HfZr3S3Se5 (P3m1)

This crystal was built from HfSn3S3Se5 (P3m1; itself made from SnSe2 by substitution) by replacing Sn by Zr.

Structure relaxed by rVV10 in our DFT code. Relaxed separately: the hybrid HSE06+D3(BJ) (our DFT code) and the machine-learned potential MACE-MPA-0+D3(BJ).

Computing times, on virtual CPUs of a shared AMD EPYC server
Method | k-points | One run
rVV10 (our DFT code) | 9×9×1 | 39 s on 1 CPU
r2SCAN+D3(BJ) (our DFT code) | 9×9×1 | 40 s on 1 CPU
HLE17 (VASP) | 9×9×1 | not given
HISS (our DFT code) | 5×5×1 | 68 s on 2 CPUs
HSE06+D3(BJ) (our DFT code) | 9×9×1 | 87 s on 4 CPUs
HSE06+D3(BJ) (VASP) | 10×10×1 | not given
MACE-MPA-0+D3(BJ) | n/a | under 1 s on 1 CPU
One run is the wall time to compute the 12-atom cell from scratch, at fixed geometry with those k-points, plus any analysis of its bands, orbitals and charges, which differs between methods. HSE06+D3(BJ) (VASP) takes its exact exchange from every second k-point along each axis.

The formation energy's elemental references include the S8 molecule. HSE06+D3(BJ) (our DFT code): In tests on layered crystals, this functional made a layer's own lattice about 1% too small, and put the layers about 3% too close. The geometry comes from the rVV10 functional, which tends to make lattice constants too large, by up to about 3%.

The crystal is trigonal, P3m1 (No. 156), with a = 3.769 Å, c = 24.239 Å. Its sites are S 1b (1/3, 2/3, 0.0621), 1b (1/3, 2/3, 0.3106), 1c (2/3, 1/3, 0.6882); Se 1c (2/3, 1/3, 0.1849), 1c (2/3, 1/3, 0.4326), 1b (1/3, 2/3, 0.5662), 1c (2/3, 1/3, 0.9381), 1b (1/3, 2/3, 0.8139); Zr 1a (0, 0, 0.2530), 1a (0, 0, 0.4994), 1a (0, 0, 0.7458); Hf 1a (0, 0, 0.0051). Hf has 3 S at 2.58 and 3 Se at 2.72 Å.

At 0 K, rVV10 finds no imaginary vibration at the zone centre.

Property | rVV10 | HSE06+D3(BJ) | MACE-MPA-0+D3(BJ)
Band gap (eV) | 0.29 | 0.77 | n/a
Formation energy (eV/atom) | −1.453 | −1.662 | −1.473
Volume per atom (Å³) | 24.85 | 22.83 | 23.47
Bulk modulus (GPa) | 37 | 44 | 38
Harmonic-mean electron mass (m_e) | n/a | 0.498 | n/a
Harmonic-mean hole mass (m_e) | n/a | 0.27 | n/a

The hybrid HISS in our DFT code disagrees on the band gap, giving 1.30 eV. HLE17 in the program VASP disagrees on the harmonic-mean electron mass, giving 0.711 m_e.